Relaxed structures: V6WMo

One point defect at a time was put into V6WMo: V vacancy (site 2 of 4); Mo vacancy; H interstitial. The perfect cell has 32 atoms. Its lattice was held, and the atoms relaxed.

V6WMo (Amm2), relaxed in r2SCAN:
{"group": "Amm2", "cell": {"a": 4.301, "b": 6.055, "c": 8.502}, "sites": [["Mo", "2b", 0.5, 0, 0.2532], ["V", "2a", 0, 0, 0.9988], ["V", "2b", 0.5, 0, 0.7603], ["V", "4d", 0, 0.2488, 0.2564], ["V", "4e", 0.5, 0.2487, 0.0054], ["W", "2a", 0, 0, 0.5103]]}

V6WMo (Amm2), relaxed in PBEsol:
{"group": "Amm2", "cell": {"a": 4.255, "b": 6.01, "c": 8.475}, "sites": [["Mo", "2b", 0.5, 0, 0.2534], ["V", "2a", 0, 0, 0.0003], ["V", "2b", 0.5, 0, 0.7593], ["V", "4d", 0, 0.2498, 0.2564], ["V", "4e", 0.5, 0.2479, 0.0054], ["W", "2a", 0, 0, 0.5097]]}

A neutral V vacancy (site 2 of 4) in V6WMo (Amm2), 32-atom cell, relaxed in r2SCAN:
{"group": "Cmm2", "cell": {"a": 8.602, "b": 12.11, "c": 8.502}, "sites": [["Mo", "2a", 0, 0, 0.7445], ["Mo", "2b", 0, 0.5, 0.7483], ["Mo", "4e", 0, 0.2484, 0.2472], ["V", "2a", 0, 0, 0.2374], ["V", "4c", 0.25, 0.25, 0.4999], ["V", "4d", 0.2434, 0, 0.9949], ["V", "4e", 0, 0.126, 0.9945], ["V", "4e", 0, 0.1278, 0.492], ["V", "4e", 0, 0.2495, 0.7417], ["V", "4e", 0, 0.3765, 0.4906], ["V", "4e", 0, 0.3798, 0.0036], ["V", "8f", 0.2439, 0.3765, 0.2436], ["V", "8f", 0.2465, 0.3746, 0.7435], ["W", "4c", 0.25, 0.25, 0.9916], ["W", "4d", 0.2479, 0, 0.4914]]}

A neutral V vacancy (site 2 of 4) in V6WMo (Amm2), 32-atom cell, relaxed in PBEsol:
{"group": "Cmm2", "cell": {"a": 8.51, "b": 12.021, "c": 8.475}, "sites": [["Mo", "2a", 0, 0, 0.745], ["Mo", "2b", 0, 0.5, 0.7476], ["Mo", "4e", 0, 0.2484, 0.2469], ["V", "2a", 0, 0, 0.2397], ["V", "4c", 0.25, 0.25, 0.4985], ["V", "4d", 0.2447, 0, 0.995], ["V", "4e", 0, 0.1254, 0.995], ["V", "4e", 0, 0.1277, 0.4924], ["V", "4e", 0, 0.2493, 0.7419], ["V", "4e", 0, 0.3755, 0.4911], ["V", "4e", 0, 0.3793, 0.0015], ["V", "8f", 0.2442, 0.3766, 0.2437], ["V", "8f", 0.2467, 0.3744, 0.7436], ["W", "4c", 0.25, 0.25, 0.9919], ["W", "4d", 0.2484, 0, 0.4917]]}

A neutral Mo vacancy in V6WMo (Amm2), 32-atom cell, relaxed in r2SCAN:
{"group": "Cmm2", "cell": {"a": 8.602, "b": 12.11, "c": 8.502}, "sites": [["Mo", "2a", 0, 0, 0.7486], ["Mo", "4e", 0, 0.2506, 0.246], ["V", "2a", 0, 0, 0.2413], ["V", "2b", 0, 0.5, 0.2376], ["V", "4c", 0.25, 0.25, 0.5036], ["V", "4d", 0.2454, 0, 0.004], ["V", "4e", 0, 0.1264, 0.9931], ["V", "4e", 0, 0.1269, 0.4995], ["V", "4e", 0, 0.2447, 0.7399], ["V", "4e", 0, 0.3774, 0.5007], ["V", "4e", 0, 0.3827, 0.9815], ["V", "8f", 0.2395, 0.3784, 0.7438], ["V", "8f", 0.2474, 0.3734, 0.2439], ["W", "4c", 0.25, 0.25, 0.9867], ["W", "4d", 0.2495, 0, 0.4901]]}

A neutral Mo vacancy in V6WMo (Amm2), 32-atom cell, relaxed in PBEsol:
{"group": "Cmm2", "cell": {"a": 8.51, "b": 12.021, "c": 8.475}, "sites": [["Mo", "2a", 0, 0, 0.748], ["Mo", "4e", 0, 0.2506, 0.246], ["V", "2a", 0, 0, 0.2421], ["V", "2b", 0, 0.5, 0.239], ["V", "4c", 0.25, 0.25, 0.5018], ["V", "4d", 0.2463, 0, 0.002], ["V", "4e", 0, 0.1257, 0.9929], ["V", "4e", 0, 0.1269, 0.4992], ["V", "4e", 0, 0.2454, 0.7406], ["V", "4e", 0, 0.376, 0.4995], ["V", "4e", 0, 0.3818, 0.9841], ["V", "8f", 0.2403, 0.3774, 0.7437], ["V", "8f", 0.2478, 0.374, 0.2439], ["W", "4c", 0.25, 0.25, 0.9876], ["W", "4d", 0.2499, 0.5, 0.4908]]}

A neutral H interstitial in V6WMo (Amm2), 32-atom cell, relaxed in r2SCAN:
33
Lattice="-4.3008 6.0551 0 4.3008 6.0551 0 0 0 -8.5015" pbc="T T T"
V -2.167 4.554 -8.457
V -0.025 6.059 -8.499
V -2.177 7.56 -8.454
V 2.13 7.562 -8.452
W -0.022 3.025 -8.419
V 2.129 4.549 -8.446
W -0.026 9.089 -8.41
Mo -2.175 6.054 -6.357
Mo 2.131 6.059 -6.358
V -0.015 1.512 -6.333
V 2.132 3.029 -6.305
V -0.029 4.546 -6.338
V -0.022 7.562 -6.33
V 2.134 9.088 -6.32
V -0.021 10.608 -6.33
V -0.013 3.029 -4.279
V 2.177 7.62 -4.268
V -0.032 9.105 -4.279
V -2.181 4.536 -4.217
V 2.137 4.525 -4.229
W -0.047 6.034 -4.197
W 4.285 6.06 -4.174
V -2.175 7.575 -4.216
H 1.131 6.901 -3.074
V -0.016 1.519 -2.072
Mo 2.119 3.032 -2.099
V -0.029 4.519 -2.066
Mo 2.133 9.099 -2.093
V -0.013 10.594 -2.069
V 2.18 6.015 -1.987
V -2.179 6.063 -2.032
V -0.074 7.612 -2.031
V 4.283 6.053 -0.008

A neutral H interstitial in V6WMo (Amm2), 32-atom cell, relaxed in PBEsol:
33
Lattice="-4.2551 6.0103 0 4.2551 6.0103 0 0 0 -8.4753" pbc="T T T"
V -0.025 6.014 -8.463
V 4.237 6.007 -8.473
W -0.023 3.003 -8.398
V -2.144 4.525 -8.432
V 2.107 4.519 -8.42
V -2.155 7.5 -8.428
V 2.106 7.501 -8.428
W -0.026 9.021 -8.388
V -0.014 1.506 -6.315
V 2.109 3.006 -6.291
V -0.028 4.507 -6.319
Mo -2.152 6.009 -6.335
Mo 2.108 6.013 -6.337
V -0.021 7.511 -6.31
V 2.111 9.021 -6.308
V -0.022 10.523 -6.31
V -0.012 3.008 -4.252
V 2.157 7.57 -4.259
V -0.03 9.032 -4.251
V -2.159 4.495 -4.202
V 2.113 4.49 -4.214
W -0.047 5.989 -4.189
W 4.24 6.014 -4.165
V -2.152 7.524 -4.203
H 1.125 6.865 -3.063
V -0.018 1.501 -2.067
Mo 2.093 3.011 -2.091
V -0.026 4.494 -2.061
Mo 2.109 9.028 -2.086
V -0.011 10.518 -2.063
V -2.155 6.017 -2.036
V 2.159 5.969 -1.988
V -0.079 7.549 -2.023
